Relaxed structures: Pb4Se3Te

One point defect at a time was put into Pb4Se3Te: Se vacancy (site 2 of 2); Se-on-Pb antisite (next to 4 Se and 2 Te); Pb interstitial. The perfect cell has 32 atoms. Its lattice was held, and the atoms relaxed.

Pb4Se3Te (Cmmm), relaxed in optB88-vdW (CP2K):
{"group": "Cmmm", "cell": {"a": 9.019, "b": 12.757, "c": 4.511}, "sites": [["Pb", "4g", 0.2394, 0, 0], ["Pb", "4j", 0, 0.2449, 0.5], ["Se", "2d", 0, 0, 0.5], ["Se", "4e", 0.25, 0.25, 0], ["Te", "2c", 0, 0.5, 0.5]]}

A neutral Se vacancy (site 2 of 2) in Pb4Se3Te (Cmmm), 32-atom cell, relaxed in r2SCAN (our DFT code):
{"group": "C2/m", "cell": {"a": 17.723, "b": 8.867, "c": 15.359, "beta": 125.24}, "sites": [["Pb", "4i", 0.1101, 0, 0.7356], ["Pb", "4i", 0.1197, 0.5, 0.248], ["Pb", "4i", 0.1202, 0, 0.2489], ["Pb", "4i", 0.1222, 0.5, 0.756], ["Pb", "8j", 0.1213, 0.2538, 0.4936], ["Pb", "8j", 0.1234, 0.2495, 0.9954], ["Se", "2a", 0, 0, 0], ["Se", "2b", 0, 0.5, 0], ["Se", "2d", 0, 0.5, 0.5], ["Se", "4i", 0.2472, 0.5, 0.4991], ["Se", "4i", 0.2475, 0, 0.996], ["Se", "8j", 0.0008, 0.2493, 0.249], ["Te", "8j", 0.2471, 0.2485, 0.748]]}

A neutral Se vacancy (site 2 of 2) in Pb4Se3Te (Cmmm), 32-atom cell, relaxed in PBEsol (our DFT code):
{"group": "C2/m", "cell": {"a": 17.503, "b": 8.754, "c": 15.16, "beta": 125.26}, "sites": [["Pb", "4i", 0.1279, 0.5, 0.7405], ["Pb", "4i", 0.1285, 0.5, 0.2484], ["Pb", "4i", 0.1289, 0, 0.249], ["Pb", "4i", 0.1333, 0, 0.754], ["Pb", "8j", 0.1274, 0.2498, 0.0044], ["Pb", "8j", 0.1279, 0.2484, 0.5069], ["Se", "2a", 0, 0, 0], ["Se", "2b", 0, 0.5, 0], ["Se", "2c", 0, 0, 0.5], ["Se", "4i", 0.2473, 0.5, 0.9937], ["Se", "4i", 0.248, 0, 0.5008], ["Se", "8j", 0.2483, 0.25, 0.249], ["Te", "8j", 0.0007, 0.2509, 0.748]]}

A neutral Se vacancy (site 2 of 2) in Pb4Se3Te (Cmmm), 32-atom cell, relaxed in optB88-vdW (CP2K):
{"group": "C2/m", "cell": {"a": 18.038, "b": 9.021, "c": 15.623, "beta": 125.26}, "sites": [["Pb", "4i", 0.1267, 0.5, 0.7384], ["Pb", "4i", 0.1284, 0.5, 0.2485], ["Pb", "4i", 0.1287, 0, 0.2491], ["Pb", "4i", 0.1331, 0, 0.7545], ["Pb", "8j", 0.1276, 0.2484, 0.5065], ["Pb", "8j", 0.1276, 0.2497, 0.0045], ["Se", "2a", 0, 0, 0], ["Se", "2b", 0, 0.5, 0], ["Se", "2c", 0, 0, 0.5], ["Se", "4i", 0.2482, 0.5, 0.9956], ["Se", "4i", 0.2484, 0, 0.5007], ["Se", "8j", 0.2483, 0.2495, 0.2492], ["Te", "8j", 0.0008, 0.2514, 0.748]]}

A neutral Se-on-Pb antisite (next to 4 Se and 2 Te) in Pb4Se3Te (Cmmm), 32-atom cell, relaxed in r2SCAN (our DFT code):
{"group": "Fmm2", "cell": {"a": 8.867, "b": 25.09, "c": 17.723}, "sites": [["Pb", "4a", 0, 0, 0.3871], ["Pb", "4a", 0, 0, 0.6139], ["Pb", "4a", 0, 0, 0.8912], ["Pb", "8c", 0, 0.2487, 0.6285], ["Pb", "8c", 0, 0.2493, 0.8687], ["Pb", "16e", 0.2448, 0.1239, 0.0079], ["Pb", "16e", 0.2456, 0.1299, 0.2537], ["Se", "4a", 0, 0, 0.1539], ["Se", "8b", 0.25, 0.25, 0.2477], ["Se", "8c", 0, 0.1203, 0.6179], ["Se", "8c", 0, 0.1233, 0.8683], ["Se", "8c", 0, 0.1252, 0.3696], ["Se", "8c", 0, 0.1368, 0.1217], ["Se", "8d", 0.2452, 0, 0.9951], ["Te", "8b", 0.25, 0.25, 0.4954], ["Te", "8d", 0.2349, 0, 0.2409]]}

A neutral Se-on-Pb antisite (next to 4 Se and 2 Te) in Pb4Se3Te (Cmmm), 32-atom cell, relaxed in PBEsol (our DFT code):
{"group": "Fmm2", "cell": {"a": 8.754, "b": 24.757, "c": 17.503}, "sites": [["Pb", "4a", 0, 0, 0.112], ["Pb", "4a", 0, 0, 0.3851], ["Pb", "4a", 0, 0, 0.6121], ["Pb", "8c", 0, 0.2486, 0.3709], ["Pb", "8c", 0, 0.2497, 0.1309], ["Pb", "16e", 0.2454, 0.1235, 0.9955], ["Pb", "16e", 0.246, 0.1297, 0.7496], ["Se", "4a", 0, 0, 0.8534], ["Se", "8b", 0.25, 0.25, 0.2509], ["Se", "8c", 0, 0.121, 0.3788], ["Se", "8c", 0, 0.1235, 0.1288], ["Se", "8c", 0, 0.1247, 0.6274], ["Se", "8c", 0, 0.1351, 0.8761], ["Se", "8d", 0.2396, 0, 0.0019], ["Te", "8b", 0.25, 0.25, 0.0029], ["Te", "8d", 0.2329, 0, 0.76]]}

A neutral Se-on-Pb antisite (next to 4 Se and 2 Te) in Pb4Se3Te (Cmmm), 32-atom cell, relaxed in optB88-vdW (CP2K):
{"group": "Fmm2", "cell": {"a": 9.021, "b": 25.514, "c": 18.038}, "sites": [["Pb", "4a", 0, 0, 0.1108], ["Pb", "4a", 0, 0, 0.3847], ["Pb", "4a", 0, 0, 0.6129], ["Pb", "8c", 0, 0.2493, 0.3703], ["Pb", "8c", 0, 0.2494, 0.13], ["Pb", "16e", 0.2449, 0.1238, 0.9914], ["Pb", "16e", 0.2457, 0.1296, 0.7457], ["Se", "4a", 0, 0, 0.8567], ["Se", "8b", 0.25, 0.25, 0.2517], ["Se", "8c", 0, 0.1203, 0.3813], ["Se", "8c", 0, 0.1232, 0.1311], ["Se", "8c", 0, 0.1248, 0.6296], ["Se", "8c", 0, 0.1363, 0.877], ["Se", "8d", 0.2414, 0, 0.0048], ["Te", "8b", 0.25, 0.25, 0.0041], ["Te", "8d", 0.2301, 0, 0.7635]]}

A neutral Pb interstitial in Pb4Se3Te (Cmmm), 32-atom cell, relaxed in r2SCAN (our DFT code):
33
Lattice="0 0 8.8666 8.8615 0 4.4333 0 12.5449 4.4333" pbc="T T T"
Se 2.296 9.19 4.44
Pb 2.291 6.308 4.463
Se 2.067 2.74 4.614
Se 6.633 3.332 4.745
Pb 0.056 2.925 6.65
Pb 8.794 2.965 6.65
Pb 4.375 3.143 6.65
Te 0.047 6.16 6.65
Se 4.427 6.188 6.65
Pb 4.463 9.183 6.65
Pb 0.011 9.369 6.65
Te 4.197 12.242 6.65
Se 6.633 3.332 8.555
Se 2.067 2.74 8.686
Pb 6.574 6.236 8.796
Pb 2.291 6.308 8.837
Se 2.296 9.19 8.86
Se 6.739 9.426 8.873
Pb 6.728 12.333 8.883
Pb 2.061 12.38 8.931
Pb 5.758 2.289 11.083
Pb 3.225 3.894 11.083
Te 0.077 6.236 11.083
Se 4.7 6.418 11.083
Pb 4.446 9.315 11.083
Pb 0.018 9.369 11.083
Se 8.768 12.431 11.083
Te 4.413 12.505 11.083
Pb 2.061 12.38 13.236
Se 6.739 9.426 13.293
Pb 6.728 12.333 13.284
Pb 6.574 6.236 13.37
Se 8.8 12.379 15.517

A neutral Pb interstitial in Pb4Se3Te (Cmmm), 32-atom cell, relaxed in PBEsol (our DFT code):
33
Lattice="0 0 8.754 8.7515 0 4.377 0 12.3785 4.377" pbc="T T T"
Pb 2.294 6.204 4.409
Se 2.243 9.092 4.381
Se 2.068 2.729 4.577
Se 6.598 3.257 4.673
Pb 0.023 2.913 6.566
Pb 8.747 2.895 6.566
Pb 4.336 3.1 6.566
Te 0.042 6.08 6.566
Se 4.382 6.089 6.566
Pb 4.447 9.051 6.566
Pb 0.036 9.244 6.566
Te 4.106 12.066 6.566
Se 6.598 3.257 8.458
Se 2.068 2.729 8.554
Pb 2.294 6.204 8.722
Pb 6.518 6.176 8.685
Se 2.243 9.092 8.75
Se 6.628 9.283 8.759
Pb 1.989 12.193 8.822
Pb 6.606 12.208 8.769
Pb 5.664 2.239 10.943
Pb 3.174 3.861 10.943
Te 0.093 6.126 10.943
Se 4.64 6.333 10.943
Pb 0.036 9.238 10.943
Pb 4.407 9.213 10.943
Te 4.326 12.343 10.943
Se 8.652 12.261 10.943
Se 6.628 9.283 13.127
Pb 1.989 12.193 13.063
Pb 6.606 12.208 13.116
Pb 6.518 6.176 13.201
Se 8.645 12.228 15.32

A neutral Pb interstitial in Pb4Se3Te (Cmmm), 32-atom cell, relaxed in optB88-vdW (CP2K):
33
Lattice="0 0 9.021 9.0191 0 4.5105 0 12.7571 4.5105" pbc="T T T"
Se 2.329 9.362 4.518
Pb 2.328 6.426 4.554
Se 2.099 2.799 4.674
Se 6.732 3.382 4.833
Pb 0.081 2.992 6.766
Pb 8.94 2.991 6.766
Pb 4.442 3.203 6.766
Te 0.044 6.255 6.766
Se 4.51 6.303 6.766
Pb 4.546 9.353 6.766
Pb 0.006 9.521 6.766
Te 4.262 12.462 6.766
Se 6.732 3.382 8.699
Se 2.099 2.799 8.857
Pb 6.692 6.336 8.947
Pb 2.328 6.426 8.978
Se 2.329 9.362 9.014
Se 6.853 9.569 9.027
Pb 6.853 12.525 9.048
Pb 2.103 12.596 9.087
Pb 5.883 2.324 11.276
Pb 3.326 3.96 11.276
Te 0.095 6.318 11.276
Se 4.791 6.534 11.276
Pb 0.013 9.52 11.276
Pb 4.507 9.478 11.276
Se 8.93 12.626 11.276
Te 4.492 12.727 11.276
Se 6.853 9.569 13.526
Pb 6.853 12.525 13.505
Pb 2.103 12.596 13.465
Pb 6.692 6.336 13.605
Se 8.951 12.583 15.787
